Crystal record: Ni4In (Imma)

This crystal was built from Pt4In (Imma) by replacing Pt by Ni.

Structure relaxed by r2SCAN in our DFT code. Also run on that structure: PBEsol+SOC (VASP). Relaxed separately: the hybrid HSE06 (our DFT code) and PBEsol (our DFT code).

Computing times, on virtual CPUs of a shared AMD EPYC server
Method | k-points | One run
r2SCAN (our DFT code) | 7×7×7 | 2.2 min on 2 CPUs
PBEsol (our DFT code) | 7×7×7 | 75 s on 1 CPU
PBEsol+SOC (VASP) | 7×7×7 | not given
r2SCAN+rVV10 (our DFT code) | 7×7×7 | 46 s on 2 CPUs
TASK (VASP) | 7×7×7 | not given
HSE06 (our DFT code) | 7×7×7 | 83 s on 16 CPUs
HSE03 (our DFT code) | 7×7×7 | 82 s on 16 CPUs
PBEsol+DMFT (w2dynamics) | 10×10×10 | not given
One run is the wall time to compute the 10-atom cell from scratch, at fixed geometry with those k-points, plus any analysis of its bands, orbitals and charges, which differs between methods. DMFT's k-points and times are for primitive cells, which can have fewer atoms, and one run covers its bands and all the iterations of its loop.

r2SCAN tends to overstate a metal's moments. HSE06 tends to make a metal's bands too wide and its moments too large, so a GGA is often nearer to measurement. The density of states is a broadened average over interpolated bands, and can be 20% or more from the value at the Fermi level itself. The spins were started parallel, and another order may lie lower.

The crystal is orthorhombic (Imma). Its primitive cell in POSCAR format:
Ni4In
1.0
-3.9252 0 0
0 5.1722 0
1.9626 -2.5861 -6.0784
In Ni
2 8
Direct
0.3928 0.1428 0.7857
0.6072 0.8572 0.2143
0 0.5 0
0 0 0
0.6107 0.3607 0.2213
0.3893 0.6393 0.7787
0.8021 0.3255 0.6042
0.1979 0.6745 0.3958
0.8021 0.7787 0.6042
0.1979 0.2213 0.3958

Formation energy (eV/atom): r2SCAN gives 0.009, PBEsol gives −0.016
Spin moment per atom (μB): r2SCAN gives 0.31, HSE06 gives 0.54, PBEsol gives 0.17, PBEsol+SOC gives 0.17
Volume per atom (Å³): r2SCAN gives 12.34, PBEsol gives 12.16
Density of states at E_F (states/eV per atom): r2SCAN gives 0.77, HSE06 gives 0.36, PBEsol gives 1.10, PBEsol+SOC gives 1.12
Highest phonon at Γ (cm⁻¹): PBEsol gives 309

It has no band gap in r2SCAN, and the states at the Fermi level are mainly Ni d. It has none in HSE06 or HSE03 either. Dynamical mean-field theory (PBEsol+DMFT in w2dynamics; U = 8.5 eV and J = 0.93 eV on Ni d) describes the paramagnet at 600 K. Such results depend on U and J. The paramagnet is a Fermi liquid. It has a mass enhancement of 2.0 and no large unscreened d moment.

At 0 K, PBEsol finds no imaginary vibration at the zone centre.